Computed properties of ScIn4GaN6 (C2/m)

The starting structure is that of InN (Fm-3m), with 1/6 of the In replaced by Sc and 1/6 of the In replaced by Ga in one ordered arrangement.

How was it computed?
Structure relaxed by PBEsol in the program VASP. Relaxed separately: the machine-learned potential MACE-MPA-0.

Computing times, on virtual CPUs of a shared server
Method | k-points | One run
PBEsol (VASP) | 7×5×7 | 4.6 min on 2 CPUs
MACE-MPA-0 | n/a | under 1 s on 1 CPU
One run is the wall time to compute the 12-atom cell from scratch, at fixed geometry with those k-points, plus any analysis of its bands, orbitals and charges, which differs between methods.

Where are the atoms?
Monoclinic, C2/m (No. 12), with a = 16.708 Å, b = 3.221 Å, c = 5.599 Å, β = 109.3°
N 4i (0.0748, 0, 0.921), 4i (0.5787, 0, 0.415), 4i (0.7497, 0, 0.247)
Sc 2c (0, 0, 1/2)
Ga 2b (0, 1/2, 0)
In 4i (0.1630, 0, 0.331), 4i (0.3354, 0, 0.166)

Sc has 6 N at 2.23 to 2.28 Å; In has 6 N at 2.28 to 2.36 Å; Ga has 6 N at 2.17 to 2.26 Å.

What does the calculation predict?
Property | Method and value
Band gap (eV) | PBEsol gives 0.47
Formation energy (eV/atom) | PBEsol gives −0.244, MACE-MPA-0 gives −0.123
Volume per atom (Å³) | PBEsol gives 11.85, MACE-MPA-0 gives 12.26
Bulk modulus (GPa) | PBEsol gives 185, MACE-MPA-0 gives 167
Harmonic-mean electron mass (m_e) | PBEsol gives 0.102
Harmonic-mean hole mass (m_e) | PBEsol gives 0.55
Shear modulus (GPa) | PBEsol gives 100, MACE-MPA-0 gives 85
Debye temperature from elasticity (K) | PBEsol gives 524, MACE-MPA-0 gives 486

In PBEsol the gap is direct; the valence edge is mainly N p; the conduction edge is mainly N s, In s and Ga s. The tight-binding model GFN1-xTB has no result, as it failed a test of convergence.

What is known of its stability?
At 0 K, PBEsol finds no imaginary vibration at the zone centre.